Relaxed structures: In2PAs

The amount of Sn in In2PAs was varied, by putting it in place of one As atom in cells of 32 and 16 atoms. In each cell the atoms and the lattice relaxed.

Sn substituting for As in In2PAs (P-4m2), 12.5% Sn, relaxed in PBEsol (VASP):
{"group": "I-42m", "cell": {"a": 12.01, "c": 12.052}, "sites": [["As", "2b", 0, 0, 0.5], ["As", "4c", 0, 0.5, 0], ["As", "8i", 0.2492, 0.2492, 0.5004], ["In", "8i", 0.1244, 0.1244, 0.6291], ["In", "8i", 0.1286, 0.1286, 0.1355], ["In", "16j", 0.1233, 0.374, 0.8721], ["P", "16j", 0.0003, 0.2522, 0.2529], ["Sn", "2a", 0, 0, 0]]}

Sn substituting for As in In2PAs (P-4m2), 25% Sn, relaxed in PBEsol (VASP):
{"group": "I-4m2", "cell": {"a": 8.49, "c": 12.236}, "sites": [["As", "2a", 0, 0, 0], ["As", "4f", 0, 0.5, 0.5013], ["In", "8i", 0, 0.2503, 0.1282], ["In", "8i", 0, 0.2552, 0.6347], ["P", "8h", 0.2491, 0.2509, 0.25], ["Sn", "2b", 0, 0, 0.5]]}
